Na6Li2CrO6 (R-3)

The starting structure is that of Li8PtO6 (R-3), with Pt replaced by Cr, and the Li on one of its sites replaced by Na.

VASP relaxed the atoms and the lattice in PBE+U, with PBE PAW potentials (Li_sv, O, Na_pv, Cr_pv), a 520 eV cutoff, Gaussian smearing of 0.05 eV, U = 3.7 eV on Cr d and 5×5×5 k-points along the computed cell's own vectors. r2SCAN was run once at that geometry, with no U, from the same starting spins. Its potential for Cr has the 3p shell in the core. The spins are collinear and spin–orbit coupling is left out, so no moment has an orbital part. An atom's moment is the part within a sphere round it, so the atoms' moments needn't add up to the cell's. In a test, such moments on V to Ni lay typically 0.2 to 0.4 μB from measured ordered moments.

Computing times, on virtual CPUs of a shared Intel Xeon server
Method | k-points | Work | Runs | Total CPU time
PBE+U (VASP) | 5×5×5 | 1 cell of 15 atoms, relaxed | 3 | 21 min
r2SCAN (VASP) | 5×5×5 | 1 cell of 15 atoms, fixed geometry | 1 | 18 min
A total includes any relaxation, mostly from another method's geometry, and further runs for band edges, spin states, other properties or references, whose cells and meshes can differ.

A machine-learned potential finds that the relaxed structure, once disturbed, distorts and gains about 137 meV per atom or more. The PBE+U formation energy is against the pure elements, each relaxed by the same method but with no U on Cr. It includes the fitted corrections of Wang et al. (2021) that the Materials Project uses: −0.687 eV for each O and −1.999 eV for each Cr. In a test on known compounds, such values lay typically 0.05 eV per atom from measured enthalpies, and over 0.18 in one case of ten. It doesn't show whether the crystal is stable against other compounds.

The crystal is trigonal (R-3). Its 15-atom cell in fractional coordinates:
a, b, c = 6.427, 6.427, 6.427 Å; α, β, γ = 57.49°, 57.49°, 57.49°
Li 0.3662 0.3662 0.3662
Li 0.6338 0.6338 0.6338
O 0.2297 0.8908 0.6725
O 0.1092 0.3275 0.7703
O 0.7703 0.1092 0.3275
O 0.6725 0.2297 0.8908
O 0.8908 0.6725 0.2297
O 0.3275 0.7703 0.1092
Na 0.4861 0.9386 0.2467
Na 0.2467 0.4861 0.9386
Na 0.9386 0.2467 0.4861
Na 0.5139 0.0614 0.7533
Na 0.7533 0.5139 0.0614
Na 0.0614 0.7533 0.5139
Cr 0 0 0

Spin moments in μB, in the same order of atoms:
PBE+U: 0.00 0.00 −0.04 −0.04 −0.04 −0.04 −0.04 −0.04 0.00 0.00 0.00 0.00 0.00 0.00 2.21
r2SCAN: 0.00 0.00 −0.03 −0.03 −0.03 −0.03 −0.03 −0.03 0.00 0.00 0.00 0.00 0.00 0.00 2.14

Property | Method and value
Net spin moment of the 15-atom cell | PBE+U gives 2.00 μB, r2SCAN gives 2.00 μB
Formation energy | PBE+U gives −1.586 eV/atom
Volume | PBE+U gives 11.80 Å³ per atom

In PBE+U the state given has parallel spins, and a gap at the computed k-points. Its spins started with sizes of 4 μB on Cr. The crystal was relaxed from a start with parallel spins. No other order was tried, so the true one is left open. The relaxation kept the symmetry of the atoms and their starting spins. Any distortions of under 0.02 Å were then averaged out.